Orthorhombic La6GePb2 from first principles

This crystal was derived from La6GeSb2 (Amm2) by replacing Sb by Pb.

Structure relaxed by r2SCAN in our DFT code. Also run on that structure: the hybrid HSE06 (our DFT code). Relaxed separately: PBEsol (our DFT code).

Computing times, on virtual CPUs of a shared AMD EPYC server
Method | k-points | One run
r2SCAN (our DFT code) | 7×4×4 | 2.1 min on 1 CPU
r2SCAN (VASP) | 7×4×4 | not given
PBEsol (our DFT code) | 7×4×4 | 80 s on 1 CPU
mBEEF (VASP) | 7×4×4 | not given
HSE06 (our DFT code) | 7×4×4 | 4.8 min on 6 CPUs
One run is the wall time to compute the 9-atom cell from scratch, at fixed geometry with those k-points, plus any analysis of its bands, orbitals and charges, which differs between methods.

HSE06 tends to make a metal's bands too wide and its moments too large, so a GGA is often nearer to measurement. The density of states is a broadened average over interpolated bands, and can be 20% or more from the value at the Fermi level itself.

The crystal is orthorhombic (Amm2). Its primitive cell in POSCAR format:
La6GePb2
1.0
4.5171 0 0
0 7.4198 4.4027
0 -7.4198 4.4027
Ge Pb La
1 2 6
Direct
0 0.4915 0.4915
0.5 0.1312 0.7609
0.5 0.7609 0.1312
0 0.9901 0.9901
0.5 0.7335 0.7335
0 0.849 0.4547
0 0.4547 0.849
0.5 0.4102 0.2068
0.5 0.2068 0.4102

Method | Formation energy (eV/atom) | Volume per atom (Å³) | Density of states at E_F (states/eV per atom)
r2SCAN | −0.678 | 32.79 | 0.80
HSE06 | n/a | n/a | 0.63
PBEsol | −0.564 | 31.14 | 0.92

It has no band gap in r2SCAN, and the states at the Fermi level are mainly La d. It has none in HSE06 either.

The machine-learned potential SevenNet-0 relaxes the crystal into a higher symmetry, or very nearly so.